Crystal record: RbMg4YAs4 (P2/m)

This crystal was built from RbMg4ScAs4 (P2/m; itself made from SrMg2Sb2 by substitution) by replacing Sc by Y.

Method
VASP relaxed the cell in PBEsol, with PBE PAW potentials (Mg, As, Rb_sv, Y_sv), a 500 eV cutoff, Gaussian smearing of 0.1 eV. That geometry also served for the hybrid r2SCAN0 (VASP). A copy was also relaxed with the machine-learned potential MACE-MPA-0.

Computing times, on virtual CPUs of a shared server
Method | k-points | One run
PBEsol (VASP) | 5×7×4 | 88 s on 4 CPUs
LAK (VASP) | 5×7×4 | 7.5 min on 2 CPUs
r2SCAN0 (VASP) | 2×3×2 | 3.3 min on 2 CPUs
MACE-MPA-0 | n/a | under 1 s on 1 CPU
One run is the wall time to compute the 10-atom cell from scratch, at fixed geometry with those k-points, plus any analysis of its bands, orbitals and charges, which differs between methods.

The r2SCAN0 k-mesh misses a band edge, which was reached by a step of 0.51 eV along the PBEsol bands.

Structure
data_RbMg4YAs4
_symmetry_space_group_name_H-M 'P2/m'
_symmetry_Int_Tables_number 10
_cell_length_a 7.218
_cell_length_b 4.361
_cell_length_c 7.678
_cell_angle_alpha 90
_cell_angle_beta 90.76
_cell_angle_gamma 90
loop_
_atom_site_label
_atom_site_fract_x
_atom_site_fract_y
_atom_site_fract_z
Mg1 0.6187 0 0.3325
Mg2 0.3559 0.5 0.1638
Y1 0 0.5 0.5
As1 0.7264 0.5 0.1828
As2 0.2364 0 0.3518
Rb1 0 0 0

Properties
Band gap (eV): PBEsol gives 0.70, r2SCAN0 gives 2.33
Formation energy (eV/atom): PBEsol gives −0.761, MACE-MPA-0 gives −0.749
Volume per atom (Å³): PBEsol gives 24.16, MACE-MPA-0 gives 24.95
Bulk modulus (GPa): MACE-MPA-0 gives 49
Harmonic-mean electron mass (m_e): PBEsol gives 0.330
Harmonic-mean hole mass (m_e): PBEsol gives 0.22

In PBEsol the gap is indirect; the valence edge is mainly As p.

Stability
At 0 K, MACE-MPA-0 finds no imaginary vibration in a supercell of 20 atoms.